Relaxed structures: CaRuSn

The outermost plane of Ca on both faces of a (100) film of CaRuSn was replaced by Sr, Y or Cd. The film has 12 atoms in its cell. They relaxed, at the in-plane lattice that an earlier step gave it.

A (100) film of CaRuSn, about 9 Å thick (on the ordered crystal's own axes), relaxed in PBEsol:
12
Lattice="4.5076 0 0 0 6.8243 0 0 0 19.7614" pbc="T T F"
Sn 0 1.41 6.476
Ca 0 4.919 6.456
Ru 2.254 0.109 6.706
Ru 0 0.009 8.769
Ca 2.254 2.057 8.772
Sn 2.254 5.374 8.769
Sn 0 1.45 10.992
Ca 0 4.768 10.99
Ru 2.254 6.815 10.993
Ru 0 6.715 13.055
Ca 2.254 1.905 13.305
Sn 2.254 5.414 13.285

A (100) film of CaRuSn, about 9 Å thick (on the ordered crystal's own axes), relaxed in r2SCAN:
12
Lattice="4.5076 0 0 0 6.8243 0 0 0 19.7614" pbc="T T F"
Sn 0 1.41 6.431
Ca 0 4.889 6.407
Ru 2.254 0.1 6.627
Ru 0 0.029 8.744
Sn 2.254 5.406 8.741
Ca 2.254 2.051 8.759
Sn 0 1.418 11.021
Ca 0 4.773 11.003
Ru 2.254 6.796 11.017
Ru 0 6.724 13.135
Sn 2.254 5.414 13.33
Ca 2.254 1.935 13.354

A (100) film of CaRuSn, about 9 Å thick (on the ordered crystal's own axes), with Sr for the outermost Ca, relaxed in PBEsol:
12
Lattice="4.5076 0 0 0 6.8243 0 0 0 19.848" pbc="T T F"
Sr 0 4.873 6.287
Sn 0 1.428 6.526
Ru 2.254 0.146 6.761
Ru 0 0.019 8.811
Ca 2.254 2.067 8.84
Sn 2.254 5.382 8.802
Sn 0 1.443 11.046
Ca 0 4.757 11.008
Ru 2.254 6.805 11.037
Ru 0 6.678 13.087
Sn 2.254 5.397 13.322
Sr 2.254 1.952 13.561

A (100) film of CaRuSn, about 9 Å thick (on the ordered crystal's own axes), with Sr for the outermost Ca, relaxed in r2SCAN:
12
Lattice="4.5076 0 0 0 6.8243 0 0 0 19.848" pbc="T T F"
Sr 0 4.838 6.222
Sn 0 1.419 6.484
Ru 2.254 0.131 6.673
Ru 0 0.036 8.789
Ca 2.254 2.058 8.825
Sn 2.254 5.414 8.772
Ca 0 4.766 11.023
Sn 0 1.41 11.076
Ru 2.254 6.788 11.059
Ru 0 6.694 13.175
Sn 2.254 5.405 13.364
Sr 2.254 1.986 13.626

A (100) film of CaRuSn, about 9 Å thick (on the ordered crystal's own axes), with Y for the outermost Ca, relaxed in PBEsol:
12
Lattice="4.5076 0 0 0 6.8243 0 0 0 19.848" pbc="T T F"
Sn 0 1.425 6.463
Y 0 5.156 6.566
Ru 2.254 0.034 6.747
Ca 2.254 2.065 8.739
Ru 0 6.786 8.814
Sn 2.254 5.337 8.857
Ru 2.254 0.038 11.033
Sn 0 1.488 10.991
Ca 0 4.759 11.109
Ru 0 6.79 13.101
Y 2.254 1.668 13.282
Sn 2.254 5.4 13.385

A (100) film of CaRuSn, about 9 Å thick (on the ordered crystal's own axes), with Y for the outermost Ca, relaxed in r2SCAN:
12
Lattice="4.5076 0 0 0 6.8243 0 0 0 19.848" pbc="T T F"
Sn 0 1.437 6.405
Y 0 5.139 6.508
Ru 2.254 0.04 6.681
Ca 2.254 2.067 8.727
Sn 2.254 5.372 8.831
Ru 0 6.811 8.78
Sn 0 1.453 11.017
Ru 2.254 0.013 11.068
Ca 0 4.758 11.121
Ru 0 6.785 13.167
Y 2.254 1.685 13.34
Sn 2.254 5.387 13.443
